Relaxed structures: Ti4GeC2Bi

One point defect at a time was put into Ti4GeC2Bi: Bi-on-Ti antisite (site 2 of 2); Ti-on-Bi antisite. The perfect cell has 32 atoms. Its lattice was held, and the atoms relaxed.

Ti4GeC2Bi (P-6m2), relaxed in r2SCAN (our DFT code):
{"group": "P-6m2", "cell": {"a": 3.188, "c": 13.297}, "sites": [["Bi", "1d", "1/3", "2/3", 0.5], ["C", "2i", "2/3", "1/3", 0.2396], ["Ge", "1a", 0, 0, 0], ["Ti", "2g", 0, 0, 0.3208], ["Ti", "2h", "1/3", "2/3", 0.1543]]}

Ti4GeC2Bi (P-6m2), relaxed in PBEsol (VASP):
{"group": "P-6m2", "cell": {"a": 3.159, "c": 13.228}, "sites": [["Bi", "1d", "1/3", "2/3", 0.5], ["C", "2i", "2/3", "1/3", 0.2395], ["Ge", "1a", 0, 0, 0], ["Ti", "2g", 0, 0, 0.3214], ["Ti", "2h", "1/3", "2/3", 0.1545]]}

Ti4GeC2Bi (P-6m2), relaxed in vdW-DF3-opt2 (Quantum ESPRESSO):
{"group": "P-6m2", "cell": {"a": 3.178, "c": 13.251}, "sites": [["Bi", "1d", "1/3", "2/3", 0.5], ["C", "2i", "2/3", "1/3", 0.2392], ["Ge", "1a", 0, 0, 0], ["Ti", "2g", 0, 0, 0.3212], ["Ti", "2h", "1/3", "2/3", 0.154]]}

A neutral Bi-on-Ti antisite (site 2 of 2) in Ti4GeC2Bi (P-6m2), 32-atom cell, relaxed in r2SCAN (our DFT code):
{"group": "P3m1", "cell": {"a": 6.376, "c": 13.297}, "sites": [["Bi", "1a", 0, 0, 0.1323], ["Bi", "1a", 0, 0, 0.5014], ["Bi", "3d", 0.5003, 0.0007, 0.5023], ["C", "1c", "2/3", "1/3", 0.2431], ["C", "1c", "2/3", "1/3", 0.7552], ["C", "3d", 0.1658, 0.3315, 0.7581], ["C", "3d", 0.1744, 0.3488, 0.2508], ["Ge", "1b", "1/3", "2/3", 0.0032], ["Ge", "3d", 0.3863, 0.1931, 0.9915], ["Ti", "1a", 0, 0, 0.844], ["Ti", "1b", "1/3", "2/3", 0.3319], ["Ti", "1b", "1/3", "2/3", 0.6766], ["Ti", "3d", 0.0005, 0.5002, 0.1604], ["Ti", "3d", 0.0046, 0.5023, 0.8395], ["Ti", "3d", 0.3316, 0.1658, 0.6769], ["Ti", "3d", 0.3333, 0.1667, 0.3247]]}

A neutral Bi-on-Ti antisite (site 2 of 2) in Ti4GeC2Bi (P-6m2), 32-atom cell, relaxed in PBEsol (VASP):
{"group": "P3m1", "cell": {"a": 6.318, "c": 13.228}, "sites": [["Bi", "1a", 0, 0, 0.134], ["Bi", "1a", 0, 0, 0.5012], ["Bi", "3d", 0.5003, 0.0006, 0.5023], ["C", "1c", "2/3", "1/3", 0.2428], ["C", "1c", "2/3", "1/3", 0.7555], ["C", "3d", 0.1658, 0.3316, 0.758], ["C", "3d", 0.1741, 0.3481, 0.2506], ["Ge", "1b", "1/3", "2/3", 0.0026], ["Ge", "3d", 0.3822, 0.1911, 0.9913], ["Ti", "1a", 0, 0, 0.8441], ["Ti", "1b", "1/3", "2/3", 0.3324], ["Ti", "1b", "1/3", "2/3", 0.6761], ["Ti", "3d", 0.0007, 0.5004, 0.1604], ["Ti", "3d", 0.004, 0.502, 0.8393], ["Ti", "3d", 0.3317, 0.1658, 0.6762], ["Ti", "3d", 0.3345, 0.1672, 0.3255]]}

A neutral Bi-on-Ti antisite (site 2 of 2) in Ti4GeC2Bi (P-6m2), 32-atom cell, relaxed in vdW-DF3-opt2 (Quantum ESPRESSO):
{"group": "P3m1", "cell": {"a": 6.356, "c": 13.251}, "sites": [["Bi", "1a", 0, 0, 0.1331], ["Bi", "1a", 0, 0, 0.5013], ["Bi", "3d", 0.5004, 0.0007, 0.5024], ["C", "1c", "2/3", "1/3", 0.2426], ["C", "1c", "2/3", "1/3", 0.7556], ["C", "3d", 0.1657, 0.3315, 0.7582], ["C", "3d", 0.1744, 0.3488, 0.2507], ["Ge", "1b", "1/3", "2/3", 0.0027], ["Ge", "3d", 0.3832, 0.1916, 0.9912], ["Ti", "1a", 0, 0, 0.8444], ["Ti", "1b", "1/3", "2/3", 0.3325], ["Ti", "1b", "1/3", "2/3", 0.6763], ["Ti", "3d", 0.0008, 0.5004, 0.16], ["Ti", "3d", 0.0043, 0.5022, 0.8397], ["Ti", "3d", 0.3317, 0.1658, 0.6765], ["Ti", "3d", 0.3341, 0.167, 0.3252]]}

A neutral Ti-on-Bi antisite in Ti4GeC2Bi (P-6m2), 32-atom cell, relaxed in r2SCAN (our DFT code):
{"group": "P-6m2", "cell": {"a": 6.376, "c": 13.297}, "sites": [["Bi", "3k", 0.5003, 0.0007, 0.5], ["C", "2i", "2/3", "1/3", 0.24], ["C", "6n", 0.1679, 0.3358, 0.2375], ["Ge", "1c", "1/3", "2/3", 0], ["Ge", "3j", 0.3335, 0.1667, 0], ["Ti", "1b", 0, 0, 0.5], ["Ti", "2g", 0, 0, 0.1523], ["Ti", "2h", "1/3", "2/3", 0.3192], ["Ti", "6n", 0.3243, 0.1621, 0.3204], ["Ti", "6n", 0.5004, 0.0009, 0.1535]]}

A neutral Ti-on-Bi antisite in Ti4GeC2Bi (P-6m2), 32-atom cell, relaxed in PBEsol (VASP):
{"group": "P-6m2", "cell": {"a": 6.318, "c": 13.228}, "sites": [["Bi", "3k", 0.5002, 0.0003, 0.5], ["C", "2i", "2/3", "1/3", 0.2402], ["C", "6n", 0.1676, 0.3352, 0.2379], ["Ge", "1c", "1/3", "2/3", 0], ["Ge", "3j", 0.3332, 0.1666, 0], ["Ti", "1b", 0, 0, 0.5], ["Ti", "2g", 0, 0, 0.1528], ["Ti", "2h", "1/3", "2/3", 0.3198], ["Ti", "6n", 0.3255, 0.1628, 0.3211], ["Ti", "6n", 0.5003, 0.0006, 0.1539]]}

A neutral Ti-on-Bi antisite in Ti4GeC2Bi (P-6m2), 32-atom cell, relaxed in vdW-DF3-opt2 (Quantum ESPRESSO):
{"group": "P-6m2", "cell": {"a": 6.356, "c": 13.251}, "sites": [["Bi", "3k", 0.1668, 0.3336, 0.5], ["C", "2h", "1/3", "2/3", 0.2402], ["C", "6n", 0.3314, 0.1657, 0.2376], ["Ge", "1a", 0, 0, 0], ["Ge", "3j", 0.0001, 0.5, 0], ["Ti", "1f", "2/3", "1/3", 0.5], ["Ti", "2g", 0, 0, 0.3196], ["Ti", "2i", "2/3", "1/3", 0.1524], ["Ti", "6n", 0.1671, 0.3341, 0.1535], ["Ti", "6n", 0.5042, 0.0084, 0.321]]}
